Relaxed structures: Sc2Zr2CoNiZn2

Hydrostatic pressure was applied to Sc2Zr2CoNiZn2. The atoms and the lattice relaxed at each pressure.

Sc2Zr2CoNiZn2 (I4mm), relaxed in r2SCAN+SOC (our DFT code):
{"group": "I4mm", "cell": {"a": 4.56, "c": 13.136}, "sites": [["Co", "2a", 0, 0, 0.6271], ["Ni", "2a", 0, 0, 0.1151], ["Sc", "4b", 0, 0.5, 0.4991], ["Zn", "2a", 0, 0, 0.3684], ["Zn", "2a", 0, 0, 0.868], ["Zr", "4b", 0, 0.5, 0.2342]]}

Sc2Zr2CoNiZn2 (I4mm), relaxed in MS-B86bl (VASP):
{"group": "I4mm", "cell": {"a": 4.565, "c": 13.202}, "sites": [["Co", "2a", 0, 0, 0.6264], ["Ni", "2a", 0, 0, 0.1167], ["Sc", "4b", 0, 0.5, 0.4993], ["Zn", "2a", 0, 0, 0.3679], ["Zn", "2a", 0, 0, 0.8677], ["Zr", "4b", 0, 0.5, 0.234]]}

Sc2Zr2CoNiZn2 (I4mm), at 2 GPa, relaxed in r2SCAN (our DFT code):
{"group": "I4mm", "cell": {"a": 4.529, "c": 13.077}, "sites": [["Co", "2a", 0, 0, 0.6249], ["Ni", "2a", 0, 0, 0.1144], ["Sc", "4b", 0, 0.5, 0.4993], ["Zn", "2a", 0, 0, 0.3693], ["Zn", "2a", 0, 0, 0.8689], ["Zr", "4b", 0, 0.5, 0.2346]]}

Sc2Zr2CoNiZn2 (I4mm), at 2 GPa, relaxed in PBEsol (our DFT code):
{"group": "I4mm", "cell": {"a": 4.487, "c": 12.976}, "sites": [["Co", "2a", 0, 0, 0.6232], ["Ni", "2a", 0, 0, 0.1145], ["Sc", "4b", 0, 0.5, 0.4997], ["Zn", "2a", 0, 0, 0.3695], ["Zn", "2a", 0, 0, 0.8694], ["Zr", "4b", 0, 0.5, 0.2346]]}

Sc2Zr2CoNiZn2 (I4mm), at 2 GPa, relaxed in r2SCAN+SOC (our DFT code):
{"group": "I4mm", "cell": {"a": 4.53, "c": 13.071}, "sites": [["Co", "2a", 0, 0, 0.6252], ["Ni", "2a", 0, 0, 0.1145], ["Sc", "4b", 0, 0.5, 0.4992], ["Zn", "2a", 0, 0, 0.3692], ["Zn", "2a", 0, 0, 0.8688], ["Zr", "4b", 0, 0.5, 0.2346]]}

Sc2Zr2CoNiZn2 (I4mm), at 4 GPa, relaxed in r2SCAN (our DFT code):
{"group": "I4mm", "cell": {"a": 4.502, "c": 13.014}, "sites": [["Co", "2a", 0, 0, 0.6234], ["Ni", "2a", 0, 0, 0.1139], ["Sc", "4b", 0, 0.5, 0.4993], ["Zn", "2a", 0, 0, 0.3699], ["Zn", "2a", 0, 0, 0.8694], ["Zr", "4b", 0, 0.5, 0.235]]}

Sc2Zr2CoNiZn2 (I4mm), at 4 GPa, relaxed in PBEsol (our DFT code):
{"group": "I4mm", "cell": {"a": 4.462, "c": 12.905}, "sites": [["Co", "2a", 0, 0, 0.6221], ["Ni", "2a", 0, 0, 0.114], ["Sc", "4b", 0, 0.5, 0.4997], ["Zn", "2a", 0, 0, 0.3701], ["Zn", "2a", 0, 0, 0.8699], ["Zr", "4b", 0, 0.5, 0.2349]]}

Sc2Zr2CoNiZn2 (I4mm), at 4 GPa, relaxed in r2SCAN+SOC (our DFT code):
{"group": "I4mm", "cell": {"a": 4.502, "c": 13.011}, "sites": [["Co", "2a", 0, 0, 0.6236], ["Ni", "2a", 0, 0, 0.114], ["Sc", "4b", 0, 0.5, 0.4993], ["Zn", "2a", 0, 0, 0.3699], ["Zn", "2a", 0, 0, 0.8694], ["Zr", "4b", 0, 0.5, 0.235]]}

Sc2Zr2CoNiZn2 (I4mm), at 8 GPa, relaxed in r2SCAN (our DFT code):
{"group": "I4mm", "cell": {"a": 4.455, "c": 12.895}, "sites": [["Co", "2a", 0, 0, 0.6213], ["Ni", "2a", 0, 0, 0.1131], ["Sc", "4b", 0, 0.5, 0.4993], ["Zn", "2a", 0, 0, 0.3709], ["Zn", "2a", 0, 0, 0.8704], ["Zr", "4b", 0, 0.5, 0.2355]]}

Sc2Zr2CoNiZn2 (I4mm), at 8 GPa, relaxed in PBEsol (our DFT code):
{"group": "I4mm", "cell": {"a": 4.42, "c": 12.775}, "sites": [["Co", "2a", 0, 0, 0.6204], ["Ni", "2a", 0, 0, 0.1132], ["Sc", "4b", 0, 0.5, 0.4996], ["Zn", "2a", 0, 0, 0.371], ["Zn", "2a", 0, 0, 0.8707], ["Zr", "4b", 0, 0.5, 0.2354]]}

Sc2Zr2CoNiZn2 (I4mm), at 8 GPa, relaxed in r2SCAN+SOC (our DFT code):
{"group": "I4mm", "cell": {"a": 4.455, "c": 12.895}, "sites": [["Co", "2a", 0, 0, 0.6214], ["Ni", "2a", 0, 0, 0.1132], ["Sc", "4b", 0, 0.5, 0.4993], ["Zn", "2a", 0, 0, 0.3709], ["Zn", "2a", 0, 0, 0.8703], ["Zr", "4b", 0, 0.5, 0.2355]]}

Sc2Zr2CoNiZn2 (I4mm), at 8 GPa, relaxed in MS-B86bl (VASP):
{"group": "I4mm", "cell": {"a": 4.461, "c": 12.941}, "sites": [["Co", "2a", 0, 0, 0.6224], ["Ni", "2a", 0, 0, 0.115], ["Sc", "4b", 0, 0.5, 0.4994], ["Zn", "2a", 0, 0, 0.3695], ["Zn", "2a", 0, 0, 0.869], ["Zr", "4b", 0, 0.5, 0.2353]]}

Sc2Zr2CoNiZn2 (I4mm), at 8 GPa, relaxed in HSE06 (our DFT code):
{"group": "I4mm", "cell": {"a": 4.448, "c": 12.985}, "sites": [["Co", "2a", 0, 0, 0.6212], ["Ni", "2a", 0, 0, 0.1123], ["Sc", "4b", 0, 0.5, 0], ["Zn", "2a", 0, 0, 0.3702], ["Zn", "2a", 0, 0, 0.87], ["Zr", "4b", 0, 0.5, 0.2358]]}
